Hexagonal CdPbTeSe from first principles

CdPbTeSe was derived from CdGeSSe (P-6m2; itself made from InSe by substitution) by replacing S by Te, then replacing Ge by Pb.

Method
rev-vdW-DF2: plane-wave DFT (VASP), gave the structure

Computing times, on virtual CPUs of a shared server
Method | k-points | One run
rev-vdW-DF2 (VASP) | 9×9×3 | 89 s on 8 CPUs
TPSS (VASP) | 9×9×3 | 23 min on 2 CPUs
One run is the wall time to compute the 8-atom cell from scratch, at fixed geometry with those k-points, plus any analysis of its bands, orbitals and charges, which differs between methods.

A machine-learned potential finds that this structure, once disturbed, distorts and gains at least 151 meV per atom. The density of states is a broadened average over interpolated bands, and can be 20% or more from the value at the Fermi level itself.

Structure
The crystal is hexagonal (P-6m2). Its primitive cell in POSCAR format:
CdPbTeSe
1.0
4.9962 0 0
-2.4981 4.3268 0
0 0 14.2536
Te Pb Se Cd
2 2 2 2
Direct
0.3333 0.6667 0.8629
0.3333 0.6667 0.1371
0.3333 0.6667 0.6431
0.3333 0.6667 0.3569
0 0 0.3723
0 0 0.6277
0 0 0.1822
0 0 0.8178

Properties
Property | rev-vdW-DF2
Formation energy (eV/atom) | −0.261
Volume per atom (Å³) | 38.52
Density of states at E_F (states/eV per atom) | 0.06

It has no band gap in rev-vdW-DF2.